Relaxed structures: Pb2HfTiO6

Biaxial strain was applied to Pb2HfTiO6 in the (11-20) plane. Positive strain is tensile. The atoms and the rest of the lattice relaxed, so that the only stress is the imposed one.

Pb2HfTiO6 (R3m), +0.5% biaxial strain in the (11-20) plane, relaxed in PBEsol (VASP):
{"group": "Cm", "cell": {"a": 9.888, "b": 5.658, "c": 5.751, "beta": 124.97}, "sites": [["Hf", "2a", 0.0118, 0, 0.0336], ["O", "2a", 0.2461, 0.5, 0.7369], ["O", "2a", 0.2583, 0, 0.25], ["O", "4b", 0.4939, 0.2374, 0.2494], ["O", "4b", 0.4955, 0.251, 0.7373], ["Pb", "2a", 0.2799, 0, 0.8411], ["Pb", "2a", 0.2799, 0.5, 0.3325], ["Ti", "2a", 0.013, 0.5, 0.5359]]}

Pb2HfTiO6 (R3m), +1% biaxial strain in the (11-20) plane, relaxed in PBEsol (VASP):
{"group": "Cm", "cell": {"a": 9.937, "b": 5.637, "c": 5.78, "beta": 124.97}, "sites": [["Hf", "2a", 0.0122, 0, 0.0335], ["O", "2a", 0.2456, 0.5, 0.7361], ["O", "2a", 0.2573, 0, 0.2491], ["O", "4b", 0.4925, 0.2383, 0.2486], ["O", "4b", 0.4953, 0.2511, 0.7365], ["Pb", "2a", 0.28, 0, 0.8437], ["Pb", "2a", 0.2829, 0.5, 0.3344], ["Ti", "2a", 0.0142, 0.5, 0.5363]]}

Pb2HfTiO6 (R3m), +1.5% biaxial strain in the (11-20) plane, relaxed in PBEsol (VASP):
{"group": "Cm", "cell": {"a": 9.986, "b": 5.617, "c": 5.808, "beta": 124.97}, "sites": [["Hf", "2a", 0.0127, 0, 0.0334], ["O", "2a", 0.245, 0.5, 0.7355], ["O", "2a", 0.2563, 0, 0.2479], ["O", "4b", 0.4912, 0.2391, 0.2479], ["O", "4b", 0.4951, 0.2512, 0.7357], ["Pb", "2a", 0.28, 0, 0.8464], ["Pb", "2a", 0.2858, 0.5, 0.3361], ["Ti", "2a", 0.0155, 0.5, 0.5368]]}

Pb2HfTiO6 (R3m), +1.5% biaxial strain in the (11-20) plane, other dimensions held, relaxed in PBEsol (VASP):
{"group": "Cm", "cell": {"a": 9.986, "b": 5.68, "c": 5.808, "beta": 124.97}, "sites": [["Hf", "2a", 0.0122, 0, 0.0342], ["O", "2a", 0.2447, 0.5, 0.7343], ["O", "2a", 0.2563, 0, 0.2466], ["O", "4b", 0.4921, 0.2384, 0.2465], ["O", "4b", 0.4949, 0.251, 0.7347], ["Pb", "2a", 0.2818, 0, 0.8495], ["Pb", "2a", 0.2842, 0.5, 0.3385], ["Ti", "2a", 0.0146, 0.5, 0.5379]]}
